Relaxed structures: Sc2O3

The amount of Sn in Sc2O3 was varied, by putting it in place of one Sc atom in cells of 40 and 10 atoms. In each cell the atoms and the lattice relaxed.

Sn substituting for Sc in Sc2O3 (R-3c), 25% Sn, spin-polarized, relaxed in PBEsol (GPAW) (doubtful):
10
Lattice="2.7148 4.7023 0 5.4297 0 0 -2.7148 -1.5674 -4.7141" pbc="T T T"
Sc 2.715 1.567 -4.36
O 3.795 0.014 -3.514
O 0.829 1.408 -3.514
O 3.52 3.28 -3.514
Sc 5.43 3.135 -2.674
Sc 0 0 -2.075
O 1.813 -0.295 -1.163
O 4.779 1.718 -1.163
O 1.553 3.28 -1.163
Sn 2.715 1.567 -0.431
